Relaxed structures: AuGaS2

In AuGaS2, every Au atom was replaced by Cu or Ag. Each began in the structure of AuGaS2, and the atoms and the lattice relaxed within its symmetry.

AuGaS2 (Cc), relaxed in LDA (GPAW):
{"group": "Cc", "cell": {"a": 8.586, "b": 8.201, "c": 6.089, "beta": 131.52}, "sites": [["Au", "4a", 0.4974, 0.4742, 0.4991], ["Ga", "4a", 0.413, 0.1193, 0.0413], ["S", "4a", 0.2404, 0.3329, 0.7099], ["S", "4a", 0.333, 0.1376, 0.3316]]}

CuGaS2 (Cc), relaxed in r2SCAN (VASP) (doubtful: two programs disagree under PBEsol):
{"group": "Cc", "cell": {"a": 7.525, "b": 7.523, "c": 6.462, "beta": 125.59}, "sites": [["Cu", "4a", 0.4334, 0.3749, 0.5204], ["Ga", "4a", 0.4336, 0.125, 0.0206], ["S", "4a", 0.3084, 0.1249, 0.2704], ["S", "4a", 0.3084, 0.375, 0.7705]]}

CuGaS2 (started in Cc), relaxed in PBEsol (VASP) (doubtful: it relaxed to a cell whose proportions differ from the given one's by over 8%):
{"group": "I-42d", "cell": {"a": 5.283, "c": 10.483}, "sites": [["Cu", "4a", 0, 0, 0], ["Ga", "4b", 0, 0, 0.5], ["S", "8d", 0.2462, 0.25, 0.125]]}

CuGaS2 (started in Cc), relaxed in LDA (GPAW):
{"group": "Fdd2", "cell": {"a": 7.422, "b": 7.423, "c": 10.444}, "sites": [["Cu", "8a", 0, 0, 0.2881], ["Ga", "8a", 0, 0, 0.7879], ["S", "16b", 0.0039, 0.2539, 0.663]]}

AgGaS2 (Cc), relaxed in r2SCAN (VASP) (doubtful: two programs disagree under PBEsol):
{"group": "Cc", "cell": {"a": 8.133, "b": 8.133, "c": 6.601, "beta": 128.02}, "sites": [["Ag", "4a", 0.4334, 0.3746, 0.5203], ["Ga", "4a", 0.4335, 0.1253, 0.0206], ["S", "4a", 0.2891, 0.3557, 0.7706], ["S", "4a", 0.3278, 0.1053, 0.2704]]}

AgGaS2 (started in Cc), relaxed in PBEsol (VASP) (doubtful: it relaxed to a cell whose proportions differ from the given one's by over 8%):
{"group": "I-42d", "cell": {"a": 5.651, "c": 10.489}, "sites": [["Ag", "4a", 0, 0, 0], ["Ga", "4b", 0, 0, 0.5], ["S", "8d", 0.218, 0.25, 0.625]]}

AgGaS2 (started in Cc), relaxed in LDA (GPAW):
{"group": "I-42d", "cell": {"a": 5.591, "c": 10.504}, "sites": [["Ag", "4a", 0, 0, 0], ["Ga", "4b", 0, 0, 0.5], ["S", "8d", 0.2231, 0.25, 0.625]]}

AgGaS2 (Cc), held on the lattice of AuGaS2, relaxed in r2SCAN (VASP):
{"group": "Cc", "cell": {"a": 8.64, "b": 8.616, "c": 6.261, "beta": 131.19}, "sites": [["Ag", "4a", 0.4428, 0.3894, 0.5207], ["Ga", "4a", 0.431, 0.1254, 0.0206], ["S", "4a", 0.2767, 0.349, 0.7574], ["S", "4a", 0.3333, 0.1074, 0.2832]]}

AgGaS2 (Cc), held on the lattice of AuGaS2, relaxed in PBEsol (VASP):
{"group": "Cc", "cell": {"a": 8.583, "b": 8.416, "c": 6.163, "beta": 131.39}, "sites": [["Ag", "4a", 0.4463, 0.3949, 0.5209], ["Ga", "4a", 0.4309, 0.1248, 0.0237], ["S", "4a", 0.276, 0.3506, 0.7496], ["S", "4a", 0.3306, 0.1145, 0.2877]]}

AgGaS2 (Cc), held on the lattice of AuGaS2, relaxed in LDA (GPAW):
{"group": "Cc", "cell": {"a": 8.585, "b": 8.2, "c": 6.09, "beta": 131.52}, "sites": [["Ag", "4a", 0.4524, 0.4033, 0.5223], ["Ga", "4a", 0.4309, 0.1241, 0.0285], ["S", "4a", 0.2713, 0.3498, 0.7374], ["S", "4a", 0.3292, 0.1218, 0.2936]]}
